AgCuTl2Cl6 (I4/mmm)

The starting structure is a calculated one from the Alexandria database (agm004929716).

Method
Our DFT code relaxed the cell in r2SCAN, with our DFT code's soft PAW datasets, plane waves to 500 eV, Gaussian smearing of 0.1 eV. A copy was also relaxed with PBEsol (our DFT code) and the machine-learned potential SevenNet-0.

Computing times, on virtual CPUs of a shared AMD EPYC server
Method | k-points | One run
r2SCAN (our DFT code) | 6×6×6 | 58 s on 1 CPU
r2SCAN (VASP) | 6×6×6 | not given
PBEsol (our DFT code) | 6×6×6 | 40 s on 1 CPU
r2SCAN+SOC (our DFT code) | 6×6×6 | 2 min on 4 CPUs
SevenNet-0 | n/a | under 1 s on 1 CPU
PBEsol+DMFT (w2dynamics) | 6×6×6 | not given
One run is the wall time to compute the 10-atom cell from scratch, at fixed geometry with those k-points, plus any analysis of its bands, orbitals and charges, which differs between methods. DMFT's k-points and times are for primitive cells, which can have fewer atoms, and one run covers its bands and all the iterations of its loop.

The density of states is a broadened average over interpolated bands, and can be 20% or more from the value at the Fermi level itself.

Structure
data_AgCuTl2Cl6
_symmetry_space_group_name_H-M 'I4/mmm'
_symmetry_Int_Tables_number 139
_cell_length_a 6.933
_cell_length_b 6.933
_cell_length_c 10.26
_cell_angle_alpha 90
_cell_angle_beta 90
_cell_angle_gamma 90
loop_
_atom_site_label
_atom_site_fract_x
_atom_site_fract_y
_atom_site_fract_z
Cl1 0 0 0.2371
Cl2 0.2691 0.2691 0
Cu1 0 0 0.5
Ag1 0 0 0
Tl1 0 0.5 0.25

Properties
Property | Method and value
Formation energy (eV/atom) | r2SCAN gives −0.895, PBEsol gives −0.726, SevenNet-0 gives −0.771
Volume per atom (Å³) | r2SCAN gives 24.66, PBEsol gives 23.35, SevenNet-0 gives 26.44
Bulk modulus (GPa) | PBEsol gives 33
Density of states at E_F (states/eV per atom) | r2SCAN gives 0.19, PBEsol gives 0.21
Shear modulus (GPa) | PBEsol gives 10
Debye temperature from elasticity (K) | PBEsol gives 159
Highest phonon at Γ (cm⁻¹) | PBEsol gives 303, SevenNet-0 gives 287

It has no band gap in r2SCAN, and the states at the Fermi level are mainly Cl p and Cu d. Dynamical mean-field theory (PBEsol+DMFT in w2dynamics; U = 9.4 eV and J = 0.98 eV on Cu d; a static U of 4 eV on Cl p) describes the paramagnet at 600 K. Such results depend on U and J, and some true Mott insulators stay metals. The paramagnet is a Fermi liquid. It has a mass enhancement of 1.0 and no large unscreened d moment.

Stability
At 0 K, PBEsol finds a vibration that is very soft or unstable.